Relaxed structures: W

In pure W, one W atom in 32 was replaced by Fe or Nb. All runs used one cell of 32 atoms, in which the atoms and the lattice relaxed.

Fe substituting for W in W (Im-3m), 1 in 32, spin-polarized, relaxed in PBEsol (VASP):
{"group": "Fm-3m", "cell": {"a": 12.593}, "sites": [["Fe", "4a", 0, 0, 0], ["W", "4b", 0, 0, 0.5], ["W", "8c", 0.25, 0.25, 0.25], ["W", "24d", 0, 0.25, 0.25], ["W", "24e", 0, 0, 0.2483], ["W", "32f", 0.1242, 0.1242, 0.1242], ["W", "32f", 0.125, 0.125, 0.375]]}

Nb substituting for W in W (Im-3m), 1 in 32, relaxed in PBEsol (VASP):
{"group": "Fm-3m", "cell": {"a": 12.636}, "sites": [["Nb", "4a", 0, 0, 0], ["W", "4b", 0, 0, 0.5], ["W", "8c", 0.25, 0.25, 0.25], ["W", "24d", 0, 0.25, 0.25], ["W", "24e", 0, 0, 0.2505], ["W", "32f", 0.1248, 0.1248, 0.3752], ["W", "32f", 0.1256, 0.1256, 0.1256]]}
